Relaxed structures: TaWMo2

Films of TaWMo2 with (010) faces were cut to different thicknesses. Each has the bulk's composition, and bare surfaces. Indices refer to the conventional cell of the ordered crystal (Imm2). The in-plane lattice was held at the bulk's, and all atoms relaxed.

The (010) surface of TaWMo2 (Imm2), 4.5 Å film, relaxed in r2SCAN:
8
Lattice="3.1863 0 0 0 9.0372 0 0 0 15.2381" pbc="T T F"
Ta 1.593 4.532 6.461
Mo 1.593 0 6.64
Mo 0 2.202 6.593
W 0 6.856 6.656
W 1.593 2.337 8.582
Mo 0 4.518 8.598
Mo 1.593 6.72 8.645
Ta 0 0.014 8.777

The (010) surface of TaWMo2 (Imm2), 4.5 Å film, relaxed in PBEsol:
8
Lattice="3.167 0 0 0 8.9777 0 0 0 15.2381" pbc="T T F"
Ta 1.583 4.498 6.461
Mo 0 2.191 6.606
W 0 6.807 6.648
Mo 1.583 0.004 6.657
W 1.583 2.318 8.591
Mo 0 4.492 8.581
Mo 1.583 6.679 8.632
Ta 0 0.009 8.777

The (010) surface of TaWMo2 (Imm2), 6.7 Å film, relaxed in r2SCAN:
12
Lattice="3.1863 0 0 0 9.0372 0 0 0 17.4762" pbc="T T F"
Ta 1.593 4.529 6.492
Mo 1.593 9.032 6.519
Mo 0 2.217 6.593
W 0 6.847 6.599
Ta 0 0.002 8.738
W 1.593 2.3 8.738
Mo 0 4.528 8.738
Mo 1.593 6.76 8.738
Mo 0 2.217 10.883
W 0 6.847 10.878
Ta 1.593 4.529 10.984
Mo 1.593 9.032 10.957

The (010) surface of TaWMo2 (Imm2), 6.7 Å film, relaxed in PBEsol:
12
Lattice="3.167 0 0 0 8.9777 0 0 0 17.4762" pbc="T T F"
Ta 1.583 4.499 6.505
Mo 1.583 8.974 6.543
Mo 0 2.207 6.606
W 0 6.796 6.606
Ta 0 0.001 8.738
W 1.583 2.286 8.738
Mo 0 4.499 8.738
Mo 1.583 6.714 8.738
Mo 0 2.207 10.87
W 0 6.796 10.87
Mo 1.583 8.974 10.933
Ta 1.583 4.499 10.971

The (010) surface of TaWMo2 (Imm2), 9.0 Å film, relaxed in r2SCAN:
16
Lattice="3.1863 0 0 0 9.0372 0 0 0 19.7143" pbc="T T F"
Ta 1.593 4.533 6.492
Mo 1.593 9.031 6.537
Mo 0 2.212 6.595
W 0 6.85 6.614
W 1.593 2.294 8.706
Mo 0 4.53 8.712
Mo 1.593 6.766 8.736
Ta 0 -0.001 8.756
Mo 1.593 0.012 11.003
Mo 0 2.247 10.979
Ta 1.593 4.518 10.958
W 0 6.813 11.009
W 1.593 2.331 13.1
Mo 1.593 6.73 13.119
Ta 0 0.014 13.222
Mo 0 4.513 13.177

The (010) surface of TaWMo2 (Imm2), 9.0 Å film, relaxed in PBEsol:
16
Lattice="3.167 0 0 0 8.9777 0 0 0 19.7143" pbc="T T F"
Ta 1.583 4.5 6.509
Mo 1.583 0.001 6.565
Mo 0 2.198 6.611
W 0 6.801 6.627
W 1.583 2.279 8.719
Mo 0 4.5 8.716
Mo 1.583 6.721 8.743
Ta 0 0 8.764
Mo 1.583 0.011 10.999
Mo 0 2.233 10.971
Ta 1.583 4.489 10.951
W 0 6.768 10.995
W 1.583 2.312 13.088
Mo 0 4.49 13.149
Mo 1.583 6.687 13.103
Ta 0 0.011 13.206
